Relaxed structures: Ru2GeSn

Films of Ru2GeSn with (110) faces were cut to different thicknesses. Each has the bulk's composition, and bare surfaces. The in-plane lattice was held at the bulk's, and all atoms relaxed.

Ru2GeSn (P4/mmm), relaxed in optB88-vdW (CP2K):
{"group": "P4/mmm", "cell": {"a": 3.154, "c": 6.462}, "sites": [["Ge", "1d", 0.5, 0.5, 0.5], ["Ru", "2g", 0, 0, 0.2715], ["Sn", "1c", 0.5, 0.5, 0]]}

The (110) surface of Ru2GeSn (P4/mmm), 4.4 Å film, relaxed in r2SCAN (our DFT code):
8
Lattice="6.3054 0 0 0 4.3733 0 0 0 15.1765" pbc="T T F"
Sn 0 0 6.352
Ge 3.153 0 6.508
Ru 1.689 2.187 6.595
Ru 4.616 2.187 6.595
Ru 1.689 0 8.581
Ru 4.616 0 8.581
Ge 3.153 2.187 8.669
Sn 0 2.187 8.824

The (110) surface of Ru2GeSn (P4/mmm), 4.4 Å film, relaxed in PBEsol (our DFT code):
8
Lattice="6.2974 0 0 0 4.3529 0 0 0 15.1765" pbc="T T F"
Sn 0 0 6.347
Ge 3.149 0 6.491
Ru 1.691 2.176 6.604
Ru 4.607 2.176 6.604
Ru 1.691 0 8.573
Ru 4.607 0 8.573
Ge 3.149 2.176 8.685
Sn 0 2.176 8.829

The (110) surface of Ru2GeSn (P4/mmm), 4.4 Å film, relaxed in optB88-vdW (CP2K):
8
Lattice="6.4611 0 0 0 4.4602 0 0 0 15.1765" pbc="T T F"
Sn 0 0 6.263
Ge 3.231 0 6.419
Ru 1.754 2.23 6.618
Ru 4.707 2.23 6.618
Ru 1.754 0 8.558
Ru 4.707 0 8.558
Ge 3.231 2.23 8.757
Sn 0 2.23 8.914

The (110) surface of Ru2GeSn (P4/mmm), 6.5 Å film, relaxed in r2SCAN (our DFT code):
12
Lattice="6.3054 0 0 0 4.3733 0 0 0 17.3529" pbc="T T F"
Sn 0 0 6.251
Ge 3.153 0 6.522
Ru 1.687 2.187 6.64
Ru 4.619 2.187 6.64
Ru 1.679 0 8.676
Ru 4.626 0 8.676
Sn 0 2.187 8.676
Ge 3.153 2.187 8.676
Ru 1.687 2.187 10.713
Ru 4.619 2.187 10.713
Ge 3.153 0 10.831
Sn 0 0 11.102

The (110) surface of Ru2GeSn (P4/mmm), 6.5 Å film, relaxed in PBEsol (our DFT code):
12
Lattice="6.2974 0 0 0 4.3529 0 0 0 17.3529" pbc="T T F"
Sn 0 0 6.264
Ge 3.149 0 6.52
Ru 1.686 2.176 6.645
Ru 4.611 2.176 6.645
Ru 1.681 0 8.676
Ru 4.617 0 8.676
Sn 0 2.176 8.676
Ge 3.149 2.176 8.676
Ru 1.686 2.176 10.708
Ru 4.611 2.176 10.708
Ge 3.149 0 10.832
Sn 0 0 11.089

The (110) surface of Ru2GeSn (P4/mmm), 6.5 Å film, relaxed in optB88-vdW (CP2K):
12
Lattice="6.4611 0 0 0 4.4602 0 0 0 17.3529" pbc="T T F"
Sn 0 0 6.111
Ge 3.231 0 6.46
Ru 1.733 2.23 6.617
Ru 4.728 2.23 6.617
Ru 1.752 0 8.676
Ru 4.709 0 8.676
Sn 0 2.23 8.676
Ge 3.231 2.23 8.676
Ru 1.733 2.23 10.736
Ru 4.728 2.23 10.736
Ge 3.231 0 10.893
Sn 0 0 11.242

The (110) surface of Ru2GeSn (P4/mmm), 8.7 Å film, relaxed in r2SCAN (our DFT code):
16
Lattice="6.3054 0 0 0 4.3733 0 0 0 19.5294" pbc="T T F"
Sn 0 0 6.234
Ge 3.153 0 6.48
Ru 1.699 2.187 6.628
Ru 4.607 2.187 6.628
Sn 0 2.187 8.641
Ru 1.692 0 8.723
Ru 4.613 0 8.723
Ge 3.153 2.187 8.691
Ge 3.153 0 10.838
Ru 1.692 2.187 10.806
Ru 4.613 2.187 10.806
Sn 0 0 10.889
Ru 1.699 0 12.902
Ru 4.607 0 12.902
Ge 3.153 2.187 13.049
Sn 0 2.187 13.295

The (110) surface of Ru2GeSn (P4/mmm), 8.7 Å film, relaxed in PBEsol (our DFT code):
16
Lattice="6.2974 0 0 0 4.3529 0 0 0 19.5294" pbc="T T F"
Sn 0 0 6.259
Ge 3.149 0 6.488
Ru 1.703 2.176 6.632
Ru 4.595 2.176 6.632
Sn 0 2.176 8.644
Ru 1.689 0 8.722
Ru 4.608 0 8.722
Ge 3.149 2.176 8.697
Ge 3.149 0 10.832
Ru 1.689 2.176 10.808
Ru 4.608 2.176 10.808
Sn 0 0 10.886
Ru 1.703 0 12.897
Ru 4.595 0 12.897
Ge 3.149 2.176 13.041
Sn 0 2.176 13.27

The (110) surface of Ru2GeSn (P4/mmm), 8.7 Å film, relaxed in optB88-vdW (CP2K):
16
Lattice="6.4611 0 0 0 4.4602 0 0 0 19.5294" pbc="T T F"
Sn 0 0 6.07
Ge 3.231 0 6.4
Ru 1.757 2.23 6.574
Ru 4.704 2.23 6.574
Sn 0 2.23 8.604
Ru 1.751 0 8.706
Ru 4.711 0 8.706
Ge 3.231 2.23 8.681
Ge 3.231 0 10.848
Ru 1.751 2.23 10.823
Ru 4.711 2.23 10.823
Sn 0 0 10.925
Ru 1.757 0 12.955
Ru 4.704 0 12.955
Ge 3.231 2.23 13.13
Sn 0 2.23 13.459
